Relaxed structures: Mg2LaAg

One point defect at a time was put into Mg2LaAg: Mg vacancy (next to 4 Ag and 4 Mg); Ag vacancy; Mg-on-La antisite. The perfect cell has 64 atoms. Its lattice was held, and the atoms relaxed.

A neutral Mg vacancy (next to 4 Ag and 4 Mg) in Mg2LaAg (F-43m), 64-atom cell, relaxed in r2SCAN:
{"group": "I-43m", "cell": {"a": 14.646}, "sites": [["Ag", "8c", 0.124, 0.124, 0.124], ["Ag", "24g", 0.1176, 0.3732, 0.3732], ["La", "8c", 0.2346, 0.2346, 0.7654], ["La", "12d", 0, 0.25, 0.5], ["La", "12e", 0, 0, 0.2649], ["Mg", "6b", 0, 0, 0.5], ["Mg", "8c", 0.081, 0.081, 0.919], ["Mg", "24g", 0.0069, 0.2453, 0.2453], ["Mg", "24g", 0.1235, 0.367, 0.633]]}

A neutral Mg vacancy (next to 4 Ag and 4 Mg) in Mg2LaAg (F-43m), 64-atom cell, relaxed in PBEsol:
{"group": "I-43m", "cell": {"a": 14.464}, "sites": [["Ag", "8c", 0.124, 0.124, 0.124], ["Ag", "24g", 0.1185, 0.3733, 0.3733], ["La", "8c", 0.2359, 0.2359, 0.7641], ["La", "12d", 0, 0.25, 0.5], ["La", "12e", 0, 0, 0.2644], ["Mg", "6b", 0, 0, 0.5], ["Mg", "8c", 0.0827, 0.0827, 0.9173], ["Mg", "24g", 0.005, 0.2447, 0.2447], ["Mg", "24g", 0.1237, 0.3674, 0.6326]]}

A neutral Ag vacancy in Mg2LaAg (F-43m), 64-atom cell, relaxed in r2SCAN:
{"group": "I-43m", "cell": {"a": 14.646}, "sites": [["Ag", "6b", 0, 0, 0.5], ["Ag", "24g", 0.0039, 0.2484, 0.2484], ["La", "8c", 0.1176, 0.1176, 0.1176], ["La", "24g", 0.1253, 0.3731, 0.3731], ["Mg", "8c", 0.1303, 0.1303, 0.8697], ["Mg", "8c", 0.2421, 0.2421, 0.2421], ["Mg", "12d", 0, 0.25, 0.5], ["Mg", "12e", 0, 0, 0.2568], ["Mg", "24g", 0.1239, 0.3754, 0.6246]]}

A neutral Ag vacancy in Mg2LaAg (F-43m), 64-atom cell, relaxed in PBEsol:
{"group": "I-43m", "cell": {"a": 14.464}, "sites": [["Ag", "6b", 0, 0, 0.5], ["Ag", "24g", 0.0036, 0.2486, 0.2486], ["La", "8c", 0.1182, 0.1182, 0.1182], ["La", "24g", 0.1254, 0.3733, 0.3733], ["Mg", "8c", 0.13, 0.13, 0.87], ["Mg", "8c", 0.2426, 0.2426, 0.2426], ["Mg", "12d", 0, 0.25, 0.5], ["Mg", "12e", 0, 0, 0.2563], ["Mg", "24g", 0.1237, 0.3753, 0.6247]]}

A neutral Mg-on-La antisite in Mg2LaAg (F-43m), 64-atom cell, relaxed in r2SCAN:
{"group": "I-43m", "cell": {"a": 14.646}, "sites": [["Ag", "8c", 0.1115, 0.1115, 0.8885], ["Ag", "24g", 0.1227, 0.373, 0.627], ["La", "6b", 0, 0, 0.5], ["La", "24g", 0.0004, 0.248, 0.752], ["Mg", "2a", 0, 0, 0], ["Mg", "8c", 0.1122, 0.1122, 0.1122], ["Mg", "8c", 0.2468, 0.2468, 0.2468], ["Mg", "12d", 0, 0.25, 0.5], ["Mg", "12e", 0, 0, 0.2551], ["Mg", "24g", 0.1231, 0.3729, 0.3729]]}

A neutral Mg-on-La antisite in Mg2LaAg (F-43m), 64-atom cell, relaxed in PBEsol:
{"group": "I-43m", "cell": {"a": 14.464}, "sites": [["Ag", "8c", 0.1131, 0.1131, 0.8869], ["Ag", "24g", 0.1229, 0.3732, 0.6268], ["La", "6b", 0, 0, 0.5], ["La", "24g", 0.0004, 0.248, 0.752], ["Mg", "2a", 0, 0, 0], ["Mg", "8c", 0.1132, 0.1132, 0.1132], ["Mg", "8c", 0.2467, 0.2467, 0.2467], ["Mg", "12d", 0, 0.25, 0.5], ["Mg", "12e", 0, 0, 0.2557], ["Mg", "24g", 0.1231, 0.3729, 0.3729]]}
